Relaxed structures: SbNbSe4

Biaxial strain was applied to a sheet of SbNbSe4 in its plane. Positive strain is tensile. Only the atoms relaxed in the strained cells.

A sheet of SbNbSe4, unstable to distortion according to a learned potential, relaxed in PBE (GPAW):
6
Lattice="6.8293 0 0 0 3.7275 0 0 0 16.1505" pbc="T T F"
Se 5.471 1.864 6.506
Se 2.332 0 6.551
Sb 0 0 8.075
Nb 3.415 1.864 8.075
Se 4.498 0 9.6
Se 1.359 1.864 9.644

A sheet of SbNbSe4, +0.75% biaxial strain in its plane, relaxed in PBE (GPAW):
6
Lattice="6.8811 0 0 0 3.7562 0 0 0 16.1505" pbc="T T F"
Se 5.51 1.878 6.52
Se 2.354 0 6.563
Sb 0 0 8.075
Nb 3.441 1.878 8.075
Se 4.527 0 9.588
Se 1.371 1.878 9.63

A sheet of SbNbSe4, +1.5% biaxial strain in its plane, relaxed in PBE (GPAW):
6
Lattice="6.9323 0 0 0 3.7842 0 0 0 16.1505" pbc="T T F"
Se 5.548 1.892 6.534
Se 2.376 0 6.575
Sb 0 0 8.075
Nb 3.466 1.892 8.075
Se 4.556 0 9.576
Se 1.384 1.892 9.616

A sheet of SbNbSe4, +3% biaxial strain in its plane, relaxed in PBE (GPAW):
6
Lattice="7.0348 0 0 0 3.8401 0 0 0 16.1505" pbc="T T F"
Se 2.422 0 6.599
Se 5.625 1.92 6.562
Sb 0 0 8.075
Nb 3.517 1.92 8.075
Se 4.612 0 9.552
Se 1.409 1.92 9.588
